Relaxed structures: PbRuO4

Biaxial strain was applied to PbRuO4 in the (100) plane. Positive strain is tensile. Indices refer to the conventional cell of the ordered crystal (P-421m). The atoms and the rest of the lattice relaxed, so that the only stress is the imposed one.

PbRuO4 (P-421m), -1% biaxial strain in the (100) plane, relaxed in PBEsol (VASP):
{"group": "P2_12_12", "cell": {"a": 4.68, "b": 4.794, "c": 6.579}, "sites": [["O", "4c", 0.2024, 0.3387, 0.6633], ["O", "4c", 0.2214, 0.2999, 0.1013], ["Pb", "2b", 0, 0.5, 0.3762], ["Ru", "2b", 0, 0.5, 0.8885]]}

PbRuO4 (P-421m), -2% biaxial strain in the (100) plane, relaxed in PBEsol (VASP):
{"group": "P2_12_12", "cell": {"a": 4.633, "b": 4.85, "c": 6.513}, "sites": [["O", "4c", 0.2124, 0.3469, 0.6629], ["O", "4c", 0.2274, 0.3042, 0.1018], ["Pb", "2b", 0, 0.5, 0.3761], ["Ru", "2b", 0, 0.5, 0.8878]]}

PbRuO4 (P-421m), -3% biaxial strain in the (100) plane, relaxed in PBEsol (VASP):
{"group": "P2_12_12", "cell": {"a": 4.586, "b": 4.904, "c": 6.446}, "sites": [["O", "4c", 0.2202, 0.3523, 0.6625], ["O", "4c", 0.2325, 0.3071, 0.1024], ["Pb", "2b", 0, 0.5, 0.3758], ["Ru", "2b", 0, 0.5, 0.8872]]}

PbRuO4 (P-421m), -3% biaxial strain in the (100) plane, other dimensions held, relaxed in PBEsol (VASP):
{"group": "P2_12_12", "cell": {"a": 4.586, "b": 4.727, "c": 6.446}, "sites": [["O", "4c", 0.2241, 0.3581, 0.6595], ["O", "4c", 0.2338, 0.3146, 0.1038], ["Pb", "2b", 0, 0.5, 0.3763], ["Ru", "2b", 0, 0.5, 0.8876]]}
